Tetragonal CPb9 from first principles

CPb9 was modelled from GeSi9 (I-4; itself made from Si by substitution) by replacing Ge by C, then replacing Si by Pb.

We optimised the atoms and lattice with plane-wave r2SCAN in VASP, keeping the symmetry. For comparison we relaxed it with PBEsol (VASP) and the machine-learned potential SevenNet-l3i5.

Computing times, on virtual CPUs of a shared Intel Xeon server
Method | k-points | One run
r2SCAN (VASP) | 6×6×6 | 3.3 min on 8 CPUs
PBEsol (VASP) | 6×6×6 | 2.9 min on 4 CPUs
LAK (VASP) | 6×6×6 | 9.3 min on 1 CPU
SevenNet-l3i5 | n/a | under 1 s on 1 CPU
One run is the wall time to compute the 10-atom cell from scratch, at fixed geometry with those k-points, plus any analysis of its bands, orbitals and charges, which differs between methods.

An atom moved by 1.2 Å as the cell relaxed, so its bonds may not be those that it was built with. The cell's proportions changed by 34% as it relaxed. A machine-learned potential finds that this structure, once disturbed, distorts and gains at least 42 meV per atom. The formation energy's elemental references include diamond-cubic C. The density of states is a broadened average over interpolated bands, and can be 20% or more from the value at the Fermi level itself.

data_CPb9
_symmetry_space_group_name_H-M 'I-4'
_symmetry_Int_Tables_number 82
_cell_length_a 8.967
_cell_length_b 8.967
_cell_length_c 7.836
_cell_angle_alpha 90
_cell_angle_beta 90
_cell_angle_gamma 90
loop_
_atom_site_label
_atom_site_fract_x
_atom_site_fract_y
_atom_site_fract_z
Pb1 0.3818 0.2192 0.2075
Pb2 0.0144 0.2734 0.1154
Pb3 0 0 0.5
C1 0 0.5 0.25

At 0 K, SevenNet-l3i5 finds almost no stiffness against one strain. In r2SCAN it is unstable against its elements.

Formation energy (eV/atom): r2SCAN gives 0.358, PBEsol gives 0.428, SevenNet-l3i5 gives 0.417
Volume per atom (Å³): r2SCAN gives 31.50, PBEsol gives 30.20, SevenNet-l3i5 gives 33.31
Density of states at E_F (states/eV per atom): r2SCAN gives 0.55, PBEsol gives 0.57

It has no band gap in r2SCAN, and the states at the Fermi level are mainly Pb p.